Relaxed structures: CdMnTe2

In CdMnTe2, every Cd atom was replaced by Mg, Co, Zn or Hg. Each began in the structure of CdMnTe2, and the atoms and the lattice relaxed within its symmetry.

CdMnTe2 (P-3m1), spin-polarized, relaxed in PBEsol (VASP):
{"group": "P-3m1", "cell": {"a": 4.136, "c": 6.8}, "sites": [["Cd", "1b", 0, 0, 0.5], ["Mn", "1a", 0, 0, 0], ["Te", "2d", "1/3", "2/3", 0.229]]}

ZnMnTe2 (P-3m1), spin-polarized, not the ground state, unstable to distortion according to a learned potential, relaxed in PBEsol (VASP):
{"group": "P-3m1", "cell": {"a": 4.03, "c": 6.48}, "sites": [["Mn", "1a", 0, 0, 0], ["Te", "2d", "1/3", "2/3", 0.2463], ["Zn", "1b", 0, 0, 0.5]]}

HgMnTe2 (P-3m1), held on the lattice of CdMnTe2, spin-polarized, relaxed in PBEsol (VASP):
{"group": "P-3m1", "cell": {"a": 4.137, "c": 6.799}, "sites": [["Hg", "1b", 0, 0, 0.5], ["Mn", "1a", 0, 0, 0], ["Te", "2d", "1/3", "2/3", 0.2002]]}
